Relaxed structures: LaSb

Films of LaSb with (110) faces were cut to different thicknesses. Each has the bulk's composition, and bare surfaces. The in-plane lattice was held at the bulk's, and all atoms relaxed.

LaSb (P4/mmm), relaxed in optB86b-vdW (VASP):
{"group": "P4/mmm", "cell": {"a": 4.161, "c": 3.433}, "sites": [["La", "1a", 0, 0, 0], ["Sb", "1d", 0.5, 0.5, 0.5]]}

The (110) surface of LaSb (P4/mmm), 8.8 Å film, relaxed in r2SCAN (our DFT code):
6
Lattice="3.447 0 0 0 5.9488 0 0 0 18.843" pbc="T T F"
Sb 1.724 0 6.367
La 0 2.974 6.592
La 0 0 9.421
Sb 1.724 2.974 9.421
La 0 2.974 12.251
Sb 1.724 0 12.476

The (110) surface of LaSb (P4/mmm), 8.8 Å film, relaxed in PBEsol (our DFT code):
6
Lattice="3.3928 0 0 0 5.8424 0 0 0 18.843" pbc="T T F"
Sb 1.696 0 6.408
La 0 2.921 6.639
La 0 0 9.421
Sb 1.696 2.921 9.421
La 0 2.921 12.204
Sb 1.696 0 12.435

The (110) surface of LaSb (P4/mmm), 8.8 Å film, relaxed in optB86b-vdW (VASP):
6
Lattice="3.433 0 0 0 5.8845 0 0 0 18.843" pbc="T T F"
Sb 1.716 0 6.384
La 0 2.942 6.619
La 0 0 9.421
Sb 1.716 2.942 9.421
La 0 2.942 12.224
Sb 1.716 0 12.459

The (110) surface of LaSb (P4/mmm), 11.7 Å film, relaxed in r2SCAN (our DFT code):
8
Lattice="3.447 0 0 0 5.9488 0 0 0 21.7644" pbc="T T F"
Sb 1.724 0 6.324
La 0 2.974 6.57
La 0 0 9.321
Sb 1.724 2.974 9.412
Sb 1.724 0 12.353
La 0 2.974 12.444
La 0 0 15.195
Sb 1.724 2.974 15.441

The (110) surface of LaSb (P4/mmm), 11.7 Å film, relaxed in PBEsol (our DFT code):
8
Lattice="3.3928 0 0 0 5.8424 0 0 0 21.7644" pbc="T T F"
Sb 1.696 0 6.393
La 0 2.921 6.651
La 0 0 9.351
Sb 1.696 2.921 9.447
Sb 1.696 0 12.317
La 0 2.921 12.413
La 0 0 15.113
Sb 1.696 2.921 15.372

The (110) surface of LaSb (P4/mmm), 11.7 Å film, relaxed in optB86b-vdW (VASP):
8
Lattice="3.433 0 0 0 5.8845 0 0 0 21.7644" pbc="T T F"
Sb 1.716 0 6.356
La 0 2.942 6.622
La 0 0 9.338
Sb 1.716 2.942 9.439
Sb 1.716 0 12.325
La 0 2.942 12.426
La 0 0 15.143
Sb 1.716 2.942 15.409

The (110) surface of LaSb (P4/mmm), 14.6 Å film, relaxed in r2SCAN (our DFT code):
10
Lattice="3.447 0 0 0 5.9488 0 0 0 24.6859" pbc="T T F"
Sb 1.724 0 6.305
La 0 2.974 6.547
La 0 0 9.316
Sb 1.724 2.974 9.379
Sb 1.724 0 12.343
La 0 2.974 12.343
Sb 1.724 2.974 15.307
La 0 0 15.369
La 0 2.974 18.139
Sb 1.724 0 18.381

The (110) surface of LaSb (P4/mmm), 14.6 Å film, relaxed in PBEsol (our DFT code):
10
Lattice="3.3928 0 0 0 5.8424 0 0 0 24.6859" pbc="T T F"
Sb 1.696 0 6.403
La 0 2.921 6.656
La 0 0 9.378
Sb 1.696 2.921 9.439
Sb 1.696 0 12.343
La 0 2.921 12.343
Sb 1.696 2.921 15.246
La 0 0 15.308
La 0 2.921 18.03
Sb 1.696 0 18.283

The (110) surface of LaSb (P4/mmm), 14.6 Å film, relaxed in optB86b-vdW (VASP):
10
Lattice="3.433 0 0 0 5.8845 0 0 0 24.6859" pbc="T T F"
Sb 1.716 0 6.354
La 0 2.942 6.612
La 0 0 9.351
Sb 1.716 2.942 9.419
Sb 1.716 0 12.343
La 0 2.942 12.343
La 0 0 15.335
Sb 1.716 2.942 15.267
La 0 2.942 18.074
Sb 1.716 0 18.332

The (110) surface of LaSb (P4/mmm), 17.5 Å film, relaxed in r2SCAN (our DFT code):
12
Lattice="3.447 0 0 0 5.9488 0 0 0 27.6074" pbc="T T F"
Sb 1.724 0 6.272
La 0 2.974 6.511
La 0 0 9.282
Sb 1.724 2.974 9.346
Sb 1.724 0 12.305
La 0 2.974 12.336
La 0 0 15.271
Sb 1.724 2.974 15.302
Sb 1.724 0 18.261
La 0 2.974 18.325
La 0 0 21.096
Sb 1.724 2.974 21.335

The (110) surface of LaSb (P4/mmm), 17.5 Å film, relaxed in PBEsol (our DFT code):
12
Lattice="3.3928 0 0 0 5.8424 0 0 0 27.6074" pbc="T T F"
Sb 1.696 0 6.401
La 0 2.921 6.653
La 0 0 9.374
Sb 1.696 2.921 9.44
Sb 1.696 0 12.329
La 0 2.921 12.368
La 0 0 15.24
Sb 1.696 2.921 15.279
Sb 1.696 0 18.167
La 0 2.921 18.234
La 0 0 20.955
Sb 1.696 2.921 21.206

The (110) surface of LaSb (P4/mmm), 17.5 Å film, relaxed in optB86b-vdW (VASP):
12
Lattice="3.433 0 0 0 5.8845 0 0 0 27.6074" pbc="T T F"
Sb 1.716 0 6.345
La 0 2.942 6.603
La 0 0 9.34
Sb 1.716 2.942 9.41
Sb 1.716 0 12.318
La 0 2.942 12.357
La 0 0 15.251
Sb 1.716 2.942 15.29
Sb 1.716 0 18.197
La 0 2.942 18.268
La 0 0 21.005
Sb 1.716 2.942 21.263
